Mo2IrRh (Pmm2)

The starting structure is a calculated one from the Open Quantum Materials Database.

How was it computed?
PBEsol: plane-wave DFT (our DFT code), gave the structure
PET-OMat-S: machine-learned potential, relaxed for itself

Computing times, on virtual CPUs of a shared AMD EPYC server
Method | k-points | One run
PBEsol (our DFT code) | 14×9×8 | 49 s on 1 CPU
r2SCAN (our DFT code) | 14×9×8 | 92 s on 1 CPU
mBEEF (VASP) | 14×9×8 | not given
HSE06 (our DFT code) | 11×7×7 | 64 s on 4 CPUs
RPA@r2SCAN (VASP) | n/a | not given
PET-OMat-S | n/a | under 1 s on 1 CPU
One run is the wall time to compute the 4-atom cell from scratch, at fixed geometry with those k-points, plus any analysis of its bands, orbitals and charges, which differs between methods. The RPA's time for a cell covers about twenty starts of its program, on the primitive cell and several k-meshes, which count as one run.

The plasma energy is the unscreened one, from the bands' slopes on the Fermi surface, which was sampled on a fine grid of its own, and not on the k-mesh. It is not the plasmon's energy, which is shifted by transitions between bands. Among metals that have been measured, Drude fits to optical data mostly come within 10% of such values for simple and noble metals. They are up to about 40% lower for transition metals and their compounds, and lower still for strongly correlated ones. The mean over directions is a root mean square. Spin-orbit coupling can matter with Ir: in tests on metals with 5d elements, it lowered the plasma energy by 5% typically and 17% at most. The resistivity is only the part that phonons cause in a perfect, ordered crystal, by the Boltzmann equation with harmonic phonons and no thermal expansion. In tests, half of 74 compounds measured 1.1 to 2 times r2SCAN's value, or 1.2 to 2.1 times PBEsol's, in part from their defects. A quarter measured more, carbides often several times as much, and a few about a third less than was computed. Spin-orbit coupling is left out, and can matter with Ir: in tests with Ta, W, Re, Ir and Pt, leaving it out put the resistivity 4 to 36% low. The mean over directions is the inverse of the mean conductivity, and is near a polycrystal's value.

Where are the atoms?
The crystal is orthorhombic (Pmm2). Its primitive cell in fractional coordinates:
a, b, c = 2.735, 4.397, 4.786 Å; α, β, γ = 90°, 90°, 90°
Mo 0 0 0.0004
Mo 0 0.5 0.3422
Rh 0.5 0 0.4952
Ir 0.5 0.5 0.8435

What does the calculation predict?
Property | Method and value
Formation energy (eV/atom) | PBEsol gives −0.283, PET-OMat-S gives −0.275
Volume per atom (Å³) | PBEsol gives 14.39, PET-OMat-S gives 14.85
Resistivity from phonons at 300 K (mean over directions), in μΩ cm | PBEsol gives 10.8
Drude plasma energy (mean over directions), in eV | PBEsol gives 6.79

It has no band gap in PBEsol. It has none in HSE06 either.

What is known of its stability?
At 0 K, PBEsol finds no imaginary vibration in a supercell of 180 atoms, though r2SCAN in our DFT code finds an imaginary vibration in a supercell of 180 atoms, which may only come from too few k-points. The RPA's numerical error is about 5 meV per atom in a crystal with a clear gap and 15 in one without, or at times three times that, so it doesn't resolve smaller differences. In RPA@r2SCAN (VASP), at the PBEsol geometry and so with some strain energy, this crystal's formation energy from the elements is −0.278 eV/atom.